Crystal record: Li2InAlSe4 (I-42m)

The starting structure is a calculated one from the Alexandria database (agm004869718).

Structure relaxed by HSE06 in our DFT code. Also run on that structure: mBEEF (VASP). Relaxed separately: r2SCAN (our DFT code) and the machine-learned potential PET-MAD-S 1.6.

Computing times, on virtual CPUs of a shared Intel Xeon server
Method | k-points | One run
HSE06 (our DFT code) | 3×3×3 | 2.5 min on 1 CPU
r2SCAN (our DFT code) | 7×7×7 | 2.8 min on 2 CPUs
mBEEF (VASP) | 7×7×7 | not given
r2SCAN+D3(BJ)-ATM (our DFT code) | 7×7×7 | 1.9 min on 1 CPU
r2SCAN50 (our DFT code) | 3×3×3 | 4.3 min on 1 CPU
PET-MAD-S 1.6 | n/a | under 1 s on 1 CPU
One run is the wall time to compute the 8-atom cell from scratch, at fixed geometry with those k-points, plus any analysis of its bands, orbitals and charges, which differs between methods. Semilocal runs correct the energies, forces and stresses of HSE06 (our DFT code) and r2SCAN50 (our DFT code) for a coarse k-mesh, and a single run's time leaves them out.

mBEEF is a meta-GGA that was fitted to molecules, solids and adsorption together. mBEEF typically makes a semiconductor's gap 0.5 eV too narrow. The HSE06 k-mesh is coarse, which can put its gap about 0.05 eV off.

The crystal is tetragonal, I-42m (No. 121), with a = 5.687 Å, c = 12.093 Å. Its sites are Li 4d (0, 1/2, 1/4); Al 2b (0, 0, 1/2); Se 8i (0.266, 0.266, 0.1232); In 2a (0, 0, 0). Li has 4 Se at 2.53 Å; Al has 4 Se at 2.40 Å; In has 4 Se at 2.61 Å.

Property | Method and value
Band gap (eV) | HSE06 gives 2.56, r2SCAN gives 2.03, mBEEF gives 2.28
Formation energy (eV/atom) | HSE06 gives −1.116, r2SCAN gives −1.150, PET-MAD-S 1.6 gives −1.154
Volume per atom (Å³) | HSE06 gives 24.45, r2SCAN gives 24.44, PET-MAD-S 1.6 gives 24.46
Bulk modulus (GPa) | PET-MAD-S 1.6 gives 38
Harmonic-mean electron mass (m_e) | r2SCAN gives 0.225
Harmonic-mean hole mass (m_e) | r2SCAN gives 1.16

r2SCAN50 typically makes a semiconductor's gap 2.2 eV too wide. The hybrid r2SCAN50 in our DFT code disagrees on the band gap, giving 5.13 eV.

At 0 K, HSE06 finds no imaginary vibration at the zone centre.